Relaxed structures: CdZn4Se5

Films of CdZn4Se5 with (100) faces were cut to different thicknesses. Each has the bulk's composition, and bare surfaces. Indices refer to the conventional cell of the ordered crystal (I-4m2). On the cubic axes of the simpler crystal in which Zn and Cd aren't told apart, (100) is of the type {110}. The in-plane lattice was held at the bulk's, and all atoms relaxed.

CdZn4Se5 (I-4m2), relaxed in PBEsol (VASP):
{"group": "I-4m2", "cell": {"a": 4.04, "c": 28.782}, "sites": [["Cd", "2b", 0, 0, 0.5], ["Se", "2c", 0, 0.5, 0.25], ["Se", "4f", 0, 0.5, 0.0577], ["Se", "4f", 0, 0.5, 0.6537], ["Zn", "4e", 0, 0, 0.1055], ["Zn", "4e", 0, 0, 0.2982]]}

The (100) surface of CdZn4Se5 (I-4m2), 4.0 Å film, relaxed in PBEsol (VASP):
20
Lattice="4.0401 0 0 0 28.7817 0 0 0 15.0201" pbc="T T F"
Se 0 1.432 6.229
Se 0 12.548 6.267
Se 0 18.546 6.321
Se 0 24.196 6.31
Se 0 6.984 6.362
Cd 2.02 0.211 7.232
Zn 2.02 6.006 7.228
Zn 2.02 11.596 7.164
Zn 2.02 17.593 7.226
Zn 2.02 23.211 7.167
Zn 0 3.202 7.794
Cd 0 14.602 7.788
Zn 0 20.397 7.792
Zn 0 8.82 7.853
Zn 0 25.987 7.857
Se 2.02 4.155 8.699
Se 2.02 9.805 8.71
Se 2.02 21.374 8.658
Se 2.02 15.823 8.791
Se 2.02 26.939 8.753

The (100) surface of CdZn4Se5 (I-4m2), 6.1 Å film, relaxed in PBEsol (VASP):
30
Lattice="4.0401 0 0 0 28.7817 0 0 0 17.0403" pbc="T T F"
Se 0 12.725 6.245
Se 0 1.674 6.34
Se 0 7.216 6.374
Se 0 18.744 6.372
Se 0 24.336 6.376
Cd 2.02 0.219 6.889
Zn 2.02 11.625 6.898
Zn 2.02 17.602 6.946
Zn 2.02 23.194 6.95
Zn 2.02 6.076 6.953
Zn 0 2.793 8.52
Se 2.02 4.246 8.52
Zn 0 8.4 8.52
Se 2.02 9.845 8.52
Cd 0 14.069 8.52
Se 2.02 15.784 8.52
Zn 0 19.925 8.52
Se 2.02 21.367 8.52
Zn 0 25.529 8.52
Se 2.02 26.971 8.52
Zn 2.02 6.076 10.087
Zn 2.02 11.625 10.142
Zn 2.02 17.602 10.094
Zn 2.02 23.194 10.091
Cd 2.02 0.219 10.152
Se 0 1.674 10.7
Se 0 7.216 10.666
Se 0 18.744 10.668
Se 0 24.336 10.664
Se 0 12.725 10.796

The (100) surface of CdZn4Se5 (I-4m2), 8.1 Å film, relaxed in PBEsol (VASP):
40
Lattice="4.0401 0 0 0 28.7817 0 0 0 19.0604" pbc="T T F"
Se 0 1.695 6.224
Se 0 12.675 6.223
Se 0 24.324 6.305
Se 0 7.214 6.369
Se 0 18.727 6.377
Cd 2.02 0.317 6.97
Zn 2.02 11.647 7.008
Zn 2.02 23.255 7.013
Zn 2.02 6.125 7.054
Zn 2.02 17.661 7.098
Zn 0 2.884 8.314
Cd 0 14.199 8.335
Zn 0 25.646 8.331
Zn 0 8.484 8.427
Zn 0 20.046 8.405
Se 2.02 27.043 8.515
Se 2.02 4.282 8.579
Se 2.02 9.891 8.638
Se 2.02 21.453 8.585
Se 2.02 15.86 8.673
Se 0 1.469 10.388
Se 0 24.282 10.423
Se 0 7.062 10.475
Se 0 12.652 10.545
Se 0 18.673 10.481
Zn 2.02 22.875 10.633
Zn 2.02 5.655 10.655
Zn 2.02 11.255 10.73
Zn 2.02 17.275 10.746
Cd 2.02 28.59 10.726
Zn 0 3.27 11.962
Zn 0 8.864 12.047
Zn 0 20.515 12.006
Cd 0 14.708 12.09
Zn 0 26.038 12.053
Se 2.02 4.336 12.683
Se 2.02 21.605 12.691
Se 2.02 9.934 12.756
Se 2.02 16.086 12.837
Se 2.02 27.066 12.838
